Orthorhombic RbNaVO3 from first principles

The starting structure is that of CsNaTiO3 (Cmcm), with Ti replaced by V, and Cs replaced by Rb.

VASP relaxed the atoms and the lattice in PBE+U, with PBE PAW potentials (O, Na_pv, V_pv, Rb_sv), a 520 eV cutoff, Gaussian smearing of 0.05 eV, U = 3.25 eV on V d and 4×4×4 k-points along the computed cell's own vectors. r2SCAN was run once at that geometry, with no U, from the same starting spins. The spins are collinear and spin–orbit coupling is left out, so no moment has an orbital part. An atom's moment is the part within a sphere round it, so the atoms' moments needn't add up to the cell's. In a test, such moments on V to Ni lay typically 0.2 to 0.4 μB from measured ordered moments. In a test, a search of spin orders like the one below ended with antiparallel spins for three in four known antiferromagnets, and with parallel ones for seven in eight ferromagnets.

Computing times, on virtual CPUs of a shared server
Method | k-points | Work | Runs | Total CPU time
PBE+U (VASP) | 4×4×4 | 1 cell of 12 atoms, relaxed | 6 | 83 min
r2SCAN (VASP) | 4×4×4 | 1 cell of 12 atoms, fixed geometry | 1 | 13 min
A total includes any relaxation, mostly from another method's geometry, and further runs for band edges, spin states, other properties or references, whose cells and meshes can differ.

The PBE+U formation energy is against the pure elements, each relaxed by the same method but with no U on V. It includes the fitted corrections of Wang et al. (2021) that the Materials Project uses: −0.687 eV for each O and −1.700 eV for each V. In a test on known compounds, such values lay typically 0.05 eV per atom from measured enthalpies, and over 0.18 in one case of ten. It doesn't show whether the crystal is stable against other compounds.

Property | Method and value
Net spin moment of the 12-atom cell | PBE+U gives 2.00 μB, r2SCAN gives 2.00 μB
Formation energy | PBE+U gives −2.285 eV/atom
Volume | PBE+U gives 15.39 Å³ per atom

In PBE+U the state given has parallel spins, and a gap at the computed k-points. Its spins started with sizes of 3 μB on V. The crystal was first relaxed from a start with parallel spins, and two other patterns of signs were then tried at that geometry. The first state is the one given. The nearest other had antiparallel spins that cancel, and lay within 1 meV per atom of V of it, above or below. So small a difference leaves the true order open. The relaxation kept the symmetry of the atoms and their starting spins. Any distortions of under 0.02 Å were then averaged out.

The crystal is orthorhombic, Cmcm (No. 63), with a = 5.945 Å, b = 11.117 Å, c = 5.589 Å. These and the sites are of the conventional cell, and the computed one has 12 atoms.

Element | Site | Position | Spin moment in PBE+U (μB) | Spin moment in r2SCAN (μB)
O | 4c | 0, 0.2122, 1/4 | −0.06 | −0.06
O | 8e | 0.2104, 0, 0 | −0.02 | −0.02
Na | 4c | 0, 0.4287, 1/4 | 0.00 | 0.00
V | 4c | 0, 0.0552, 1/4 | 1.06 | 1.04
Rb | 4c | 0, 0.7364, 1/4 | 0.00 | 0.00